Relaxed structures: Y3Sc2InN6

One point defect at a time was put into Y3Sc2InN6: Sc vacancy; Y vacancy (site 1 of 2). The perfect cell has 24 atoms. Its lattice was held, and the atoms relaxed.

A neutral Sc vacancy in Y3Sc2InN6 (P2/m), 24-atom cell, spin-polarized, relaxed in PBEsol (VASP):
23
Lattice="-5.7452 -3.3335 0.0411 5.7452 -3.3335 -0.0411 -0.0582 3.3335 8.1508" pbc="T T T"
N 2.976 -3.438 0.144
N -0.213 -1.667 0.125
N -2.769 -3.228 0.185
Y -4.749 -3.352 1.299
Y 0.996 -3.315 1.258
Sc -1.936 -1.667 1.395
Sc 3.823 -1.667 1.352
N 1.994 -1.667 2.632
N -0.947 -3.391 2.661
N -3.809 -1.667 2.75
N -0.947 0.058 2.661
Y -0.022 -1.667 3.993
In -2.905 0.002 4.122
In 2.841 -0.002 4.081
Y -5.67 -1.667 4.196
N -1.918 -1.667 5.32
N 0.87 -3.179 5.435
N 3.723 -1.667 5.44
N 0.87 -0.154 5.435
Sc 1.805 -1.667 6.724
Y -1.112 -0.018 6.805
Y 4.633 0.018 6.763
N -0.038 -1.667 8.11

A neutral Y vacancy (site 1 of 2) in Y3Sc2InN6 (P2/m), 24-atom cell, spin-polarized, relaxed in PBEsol (VASP):
23
Lattice="-5.7452 -3.3335 0.0411 5.7452 -3.3335 -0.0411 -0.0582 3.3335 8.1508" pbc="T T T"
N 2.826 -3.333 0.039
N 0.008 -4.9 0.093
N 0.008 -1.767 0.093
Sc -1.893 -5.034 1.292
Y -4.817 -3.333 1.303
Sc -1.893 -1.633 1.292
Y 0.984 -3.333 1.393
N -0.994 0 2.616
N -0.994 -3.333 2.681
N -3.785 -1.7 2.72
N 1.961 -1.634 2.679
In 2.852 -3.333 3.977
Y 5.665 -1.641 4.111
In 2.849 0 4.118
Y -0.08 -1.692 4.152
N 3.66 -1.735 5.36
N -2.085 -1.598 5.401
N 1.049 -3.333 5.46
N 0.925 0 5.526
Sc -3.819 -1.688 6.807
Sc 1.926 -1.646 6.766
Y -1.018 0 6.828
N -2.935 0 8.141
